La4GaSb (C2/c)

The starting structure is a calculated one from the Alexandria database (agm003755203).

How was it computed?
r2SCAN: meta-GGA DFT (our DFT code), gave the structure
HSE06: hybrid DFT (our DFT code), at the r2SCAN geometry
PBEsol: plane-wave DFT (our DFT code), relaxed for itself

Computing times, on virtual CPUs of a shared AMD EPYC server
Method | k-points | One run
r2SCAN (our DFT code) | 4×4×5 | 1.9 min on 1 CPU
r2SCAN (VASP) | 4×4×5 | not given
PBEsol (our DFT code) | 4×4×5 | 71 s on 1 CPU
r2SCAN+SOC (our DFT code) | 4×4×5 | 69 s on 4 CPUs
MVS (VASP) | 4×4×5 | not given
HSE06 (our DFT code) | 4×4×5 | 85 s on 6 CPUs
HISS (our DFT code) | 4×4×5 | 66 s on 6 CPUs
One run is the wall time to compute the 12-atom cell from scratch, at fixed geometry with those k-points, plus any analysis of its bands, orbitals and charges, which differs between methods.

HSE06 tends to make a metal's bands too wide and its moments too large, so a GGA is often nearer to measurement. The density of states is a broadened average over interpolated bands, and can be 20% or more from the value at the Fermi level itself.

Where are the atoms?
The crystal is monoclinic (C2/c). Its primitive cell in POSCAR format:
La4GaSb
1.0
4.5196 -7.2083 -0.0296
4.5196 7.2083 -0.0296
-2.4317 0 5.8269
Ga Sb La
2 2 8
Direct
0.9998 0.0002 0.25
0.0002 0.9998 0.75
0.381 0.619 0.25
0.619 0.381 0.75
0.923 0.292 0.0615
0.077 0.708 0.9385
0.708 0.077 0.4385
0.292 0.923 0.5615
0.7735 0.607 0.3409
0.2265 0.393 0.6591
0.393 0.2265 0.1591
0.607 0.7735 0.8409

What is known of its stability?
At 0 K, PBEsol finds no imaginary vibration at the zone centre.

What does the calculation predict?
Property | Method and value
Formation energy (eV/atom) | r2SCAN gives −0.719, PBEsol gives −0.625
Volume per atom (Å³) | r2SCAN gives 31.55, PBEsol gives 29.68
Bulk modulus (GPa) | PBEsol gives 46
Density of states within 0.4 eV of E_F (states/eV per atom) | r2SCAN gives 1.00, HSE06 gives 0.82, PBEsol gives 1.08
Shear modulus (GPa) | PBEsol gives 22
Debye temperature from elasticity (K) | PBEsol gives 189

It has no band gap in r2SCAN, and the states at the Fermi level are mainly La d. It has none in HSE06 or HISS either. Local-orbital BLYP in the program SIESTA disagrees on the volume per atom, giving 34.56 Å³.